Crystal record: ZnAlPO (Pca21)

This crystal was derived from ZnAlNO (Pca21) by replacing N by P.

How was it computed?
We optimised the atoms and lattice with plane-wave r2SCAN in our DFT code, keeping the symmetry. We then ran the hybrid HSE06 (VASP) and LDA+U (Quantum ESPRESSO; U = 6 eV on Zn 3d with atomic projectors) on the result. For comparison we relaxed it with PBEsol (our DFT code).

Computing times, on virtual CPUs of a shared AMD EPYC server
Method | k-points | One run
r2SCAN (our DFT code) | 5×4×5 | 74 s on 1 CPU
PBEsol (our DFT code) | 5×4×5 | 42 s on 1 CPU
LDA+U (Quantum ESPRESSO) | 5×4×5 | not given
HSE06 (VASP) | 3×2×3 | not given
DD-r2SCANH (our DFT code) | 3×2×3 | 84 s on 1 CPU
One run is the wall time to compute the 16-atom cell from scratch, at fixed geometry with those k-points, plus any analysis of its bands, orbitals and charges, which differs between methods. One run of DD-r2SCANH (our DFT code) leaves out the run for its permittivity.

The formation energy's elemental references include orthorhombic P.

Where are the atoms?
Orthorhombic, Pca21 (No. 29), with a = 6.090 Å, b = 6.971 Å, c = 5.849 Å
P 4a (0.079, 0.644, 0.367)
O 4a (0.081, 0.116, 0.396)
Al 4a (0.448, 0.661, 0.471)
Zn 4a (0.105, 0.106, 0.038)

Al has 1 O at 1.81 and 3 P at 2.33 to 2.35 Å; Zn has 3 O at 2.09 to 2.10 and 1 P at 2.30 Å.

What is known of its stability?
At 0 K, r2SCAN finds no imaginary vibration at the zone centre.

What does the calculation predict?
Property | Method and value
Band gap (eV) | r2SCAN gives 1.74, HSE06 gives 2.26, PBEsol gives 1.23, LDA+U gives 1.18
Formation energy (eV/atom) | r2SCAN gives −1.227, PBEsol gives −1.074
Volume per atom (Å³) | r2SCAN gives 15.52, PBEsol gives 15.37
Mean static permittivity | r2SCAN gives 11.6, PBEsol gives 12.8
Bulk modulus (GPa) | PBEsol gives 96
Harmonic-mean electron mass (m_e) | r2SCAN gives 0.260, PBEsol gives 0.216

In r2SCAN the gap is indirect; the valence edge is mainly P p. AK13 in the program VASP disagrees on the harmonic-mean electron mass, giving 0.362 m_e.